Computed properties of ZrIrPtNi (Pmmm)

This crystal was built from TiIrPtNi (Pmmm) by replacing Ti by Zr.

How was it computed?
Structure relaxed by r2SCAN in our DFT code. Relaxed separately: the hybrid HSE06 (our DFT code), PBEsol (our DFT code) and the machine-learned potential MACE-MPA-0.

Computing times, on virtual CPUs of a shared AMD EPYC server
Method | k-points | One run
r2SCAN (our DFT code) | 10×9×9 | 80 s on 1 CPU
r2SCAN (VASP) | 10×9×9 | not given
PBEsol (our DFT code) | 10×9×9 | 52 s on 1 CPU
r2SCAN+SOC (VASP) | 10×9×9 | not given
r2SCAN+rVV10 (our DFT code) | 10×9×9 | 59 s on 1 CPU
rMS-RPBEl (VASP) | 10×9×9 | not given
HSE06 (our DFT code) | 8×7×7 | 74 s on 4 CPUs
MACE-MPA-0 | n/a | under 1 s on 1 CPU
PBEsol+DMFT (w2dynamics) | 12×12×12 | not given
One run is the wall time to compute the 4-atom cell from scratch, at fixed geometry with those k-points, plus any analysis of its bands, orbitals and charges, which differs between methods. DMFT's k-points and times are for primitive cells, which can have fewer atoms, and one run covers its bands and all the iterations of its loop.

r2SCAN tends to overstate a metal's moments. HSE06 tends to make a metal's bands too wide and its moments too large, so a GGA is often nearer to measurement. The density of states is a broadened average over interpolated bands, and can be 20% or more from the value at the Fermi level itself. The spins were started parallel, and another order may lie lower.

Where are the atoms?
Orthorhombic, Pmmm (No. 47), with a = 3.839 Å, b = 3.887 Å, c = 4.017 Å
Zr 1a (0, 0, 0)
Ni 1g (0, 1/2, 1/2)
Ir 1f (1/2, 1/2, 0)
Pt 1d (1/2, 0, 1/2)

What does the calculation predict?
Formation energy (eV/atom): r2SCAN gives −0.798, HSE06 gives −0.916, PBEsol gives −0.757, MACE-MPA-0 gives −0.741
Spin moment per atom (μB): r2SCAN gives 0.16, HSE06 gives 0.21, PBEsol gives 0.03
Volume per atom (Å³): r2SCAN gives 14.98, HSE06 gives 15.09, PBEsol gives 14.69, MACE-MPA-0 gives 15.36
Bulk modulus (GPa): HSE06 gives 216, PBEsol gives 244, MACE-MPA-0 gives 225
Density of states at E_F (states/eV per atom): r2SCAN gives 0.45, HSE06 gives 0.20, PBEsol gives 0.78
Shear modulus (GPa): HSE06 gives 110, PBEsol gives 118, MACE-MPA-0 gives 117

It has no band gap in r2SCAN, and the states at the Fermi level are mainly Ni d and Ir d. It has none in HSE06 either. Dynamical mean-field theory (PBEsol+DMFT in w2dynamics; U = 8.5 eV and J = 0.93 eV on Ni d) describes the paramagnet at 600 K. Such results depend on U and J. The paramagnet is a Fermi liquid. It has a mass enhancement of 1.4 and no large unscreened d moment.

What is known of its stability?
At 0 K, PBEsol finds no imaginary vibration at the zone centre.